Relaxed structures: Ti2AlC

One point defect at a time was put into Ti2AlC: Al-on-C antisite; Al vacancy. The perfect cell has 32 atoms. Its lattice was held, and the atoms relaxed.

A neutral Al-on-C antisite in Ti2AlC (P63/mmc), 32-atom cell, relaxed in r2SCAN (VASP):
{"group": "P-3m1", "cell": {"a": 6.114, "c": 13.71}, "sites": [["Al", "1a", 0, 0, 0], ["Al", "2d", "1/3", "2/3", 0.26], ["Al", "6i", 0.1702, 0.3403, 0.7482], ["C", "1b", 0, 0, 0.5], ["C", "3e", 0, 0.5, 0], ["C", "3f", 0, 0.5, 0.5], ["Ti", "2d", "1/3", "2/3", 0.5827], ["Ti", "2d", "1/3", "2/3", 0.9177], ["Ti", "6i", 0.1663, 0.3325, 0.4162], ["Ti", "6i", 0.1851, 0.3702, 0.0944]]}

A neutral Al-on-C antisite in Ti2AlC (P63/mmc), 32-atom cell, relaxed in PBEsol (Quantum ESPRESSO):
{"group": "P-3m1", "cell": {"a": 6.075, "c": 13.633}, "sites": [["Al", "1a", 0, 0, 0], ["Al", "2d", "1/3", "2/3", 0.2609], ["Al", "6i", 0.1695, 0.339, 0.7481], ["C", "1b", 0, 0, 0.5], ["C", "3e", 0, 0.5, 0], ["C", "3f", 0, 0.5, 0.5], ["Ti", "2d", "1/3", "2/3", 0.5825], ["Ti", "2d", "1/3", "2/3", 0.9177], ["Ti", "6i", 0.1663, 0.3325, 0.4167], ["Ti", "6i", 0.1862, 0.3724, 0.0946]]}

A neutral Al vacancy in Ti2AlC (P63/mmc), 32-atom cell, relaxed in r2SCAN (VASP):
{"group": "P-6m2", "cell": {"a": 6.114, "c": 13.71}, "sites": [["Al", "1e", "2/3", "1/3", 0], ["Al", "3j", 0.1665, 0.3329, 0], ["Al", "3k", 0.0009, 0.5005, 0.5], ["C", "2h", "1/3", "2/3", 0.2501], ["C", "6n", 0.3329, 0.1664, 0.2522], ["Ti", "2g", 0, 0, 0.1678], ["Ti", "2i", "2/3", "1/3", 0.3355], ["Ti", "6n", 0.1698, 0.3396, 0.3337], ["Ti", "6n", 0.5009, 0.0018, 0.1668]]}

A neutral Al vacancy in Ti2AlC (P63/mmc), 32-atom cell, relaxed in PBEsol (Quantum ESPRESSO):
{"group": "P-6m2", "cell": {"a": 6.075, "c": 13.633}, "sites": [["Al", "1e", "2/3", "1/3", 0], ["Al", "3j", 0.1665, 0.3331, 0], ["Al", "3k", 0.5012, 0.0023, 0.5], ["C", "2h", "1/3", "2/3", 0.2504], ["C", "6n", 0.3329, 0.1664, 0.2519], ["Ti", "2g", 0, 0, 0.168], ["Ti", "2i", "2/3", "1/3", 0.3348], ["Ti", "6n", 0.1691, 0.3381, 0.3338], ["Ti", "6n", 0.5006, 0.0013, 0.1674]]}
